Relaxed structures: MnNiCl4

Shear strain was applied to MnNiCl4 between [001] and [010]. The strain is the decrease of the right angle between them, in hundredths of a radian. Indices refer to the conventional cell of the ordered crystal (Cmmm). On the tetragonal axes of the simpler crystal in which Mn and Ni aren't told apart, [001] is of the type <001> and [010] is of the type <110>. Only the atoms relaxed in the strained cells.

MnNiCl4 (Cmmm), +0.75% shear strain between [001] and [010], spin-polarized, relaxed in PBE (Quantum ESPRESSO):
{"group": "C2/m", "cell": {"a": 8.342, "b": 8.238, "c": 3.621, "beta": 90.43}, "sites": [["Cl", "4g", 0, 0.3092, 0], ["Cl", "4i", 0.2021, 0, 0.5009], ["Mn", "2a", 0, 0, 0], ["Ni", "2d", 0, 0.5, 0.5]]}

MnNiCl4 (Cmmm), +1.5% shear strain between [001] and [010], spin-polarized, relaxed in PBE (Quantum ESPRESSO):
{"group": "C2/m", "cell": {"a": 8.342, "b": 8.238, "c": 3.621, "beta": 90.86}, "sites": [["Cl", "4g", 0, 0.3092, 0], ["Cl", "4i", 0.2021, 0, 0.5018], ["Mn", "2a", 0, 0, 0], ["Ni", "2d", 0, 0.5, 0.5]]}

MnNiCl4 (Cmmm), +2.25% shear strain between [001] and [010], spin-polarized, relaxed in PBE (Quantum ESPRESSO):
{"group": "C2/m", "cell": {"a": 8.342, "b": 8.238, "c": 3.621, "beta": 91.29}, "sites": [["Cl", "4g", 0, 0.3092, 0], ["Cl", "4i", 0.2021, 0, 0.5027], ["Mn", "2a", 0, 0, 0], ["Ni", "2d", 0, 0.5, 0.5]]}
